Relaxed structures: Na4NpO5

In Na4NpO5, a fraction x of the Na atoms was replaced by Li. Every composition used one cell of 10 atoms with 4 of these sites, and the atoms and the lattice relaxed.

Na4NpO5 (I4/m), spin-polarized, relaxed in r2SCAN:
{"group": "I4/m", "cell": {"a": 7.467, "c": 4.615}, "sites": [["Na", "8h", 0.0976, 0.6973, 0.5], ["Np", "2a", 0, 0, 0], ["O", "2b", 0, 0, 0.5], ["O", "8h", 0.0783, 0.7436, 0]]}

Na4NpO5 (I4/m), spin-polarized, relaxed in HISS:
{"group": "I4/m", "cell": {"a": 7.488, "c": 4.609}, "sites": [["Na", "8h", 0.1009, 0.6998, 0.5], ["Np", "2a", 0, 0, 0], ["O", "2b", 0, 0, 0.5], ["O", "8h", 0.0744, 0.749, 0]]}

Na3LiNpO5 (Cm), spin-polarized, relaxed in HISS:
{"group": "Cm", "cell": {"a": 10.067, "b": 4.567, "c": 7.159, "beta": 131.93}, "sites": [["Li", "2a", 0.3599, 0, 0.1359], ["Na", "2a", 0.0872, 0.5, 0.7782], ["Na", "2a", 0.1979, 0, 0.6068], ["Na", "2a", 0.3093, 0.5, 0.4013], ["Np", "2a", 0.0076, 0, 0.0149], ["O", "2a", 0.095, 0, 0.8346], ["O", "2a", 0.2584, 0, 0.3279], ["O", "2a", 0.267, 0.5, 0.6947], ["O", "2a", 0.4206, 0.5, 0.1909], ["O", "2a", 0.4971, 0, 0.0149]]}

Na2Li2NpO5 (Cm), spin-polarized, relaxed in r2SCAN:
{"group": "Cm", "cell": {"a": 10.042, "b": 4.514, "c": 7.107, "beta": 134.17}, "sites": [["Li", "2a", 0.2861, 0.5, 0.4065], ["Li", "2a", 0.3775, 0, 0.1672], ["Na", "2a", 0.0857, 0.5, 0.7684], ["Na", "2a", 0.1905, 0, 0.6034], ["Np", "2a", 0.0098, 0, 0.0108], ["O", "2a", 0.0119, 0.5, 0.0303], ["O", "2a", 0.0953, 0, 0.8273], ["O", "2a", 0.251, 0.5, 0.655], ["O", "2a", 0.2775, 0, 0.3529], ["O", "2a", 0.4147, 0.5, 0.1782]]}

Na2Li2NpO5 (Cm), spin-polarized, relaxed in HISS:
{"group": "Cm", "cell": {"a": 9.991, "b": 4.526, "c": 7.091, "beta": 134.02}, "sites": [["Li", "2a", 0.2757, 0.5, 0.4008], ["Li", "2a", 0.3778, 0, 0.1628], ["Na", "2a", 0.0837, 0.5, 0.7656], ["Na", "2a", 0.1909, 0, 0.6053], ["Np", "2a", 0.0116, 0, 0.0116], ["O", "2a", 0.0134, 0.5, 0.0332], ["O", "2a", 0.0973, 0, 0.8343], ["O", "2a", 0.2558, 0.5, 0.662], ["O", "2a", 0.2747, 0, 0.3488], ["O", "2a", 0.4191, 0.5, 0.1757]]}

NaLi3NpO5 (Cm), spin-polarized, relaxed in HISS:
{"group": "Cm", "cell": {"a": 9.606, "b": 4.486, "c": 6.778, "beta": 133.81}, "sites": [["Li", "2a", 0.1947, 0, 0.7847], ["Li", "2a", 0.306, 0.5, 0.206], ["Li", "2a", 0.3888, 0, 0.5963], ["Na", "2a", 0.0847, 0.5, 0.3993], ["Np", "2a", 0.0037, 0, 0.0005], ["O", "2a", 0.0871, 0, 0.3625], ["O", "2a", 0.2417, 0.5, 0.838], ["O", "2a", 0.2721, 0, 0.1891], ["O", "2a", 0.4263, 0.5, 0.6436], ["O", "2a", 0.4949, 0, 0.98]]}

Li4NpO5 (I4/m), spin-polarized, relaxed in HISS:
{"group": "I4/m", "cell": {"a": 6.595, "c": 4.439}, "sites": [["Li", "8h", 0.0807, 0.6905, 0.5], ["Np", "2a", 0, 0, 0], ["O", "2b", 0, 0, 0.5], ["O", "8h", 0.0832, 0.7159, 0]]}
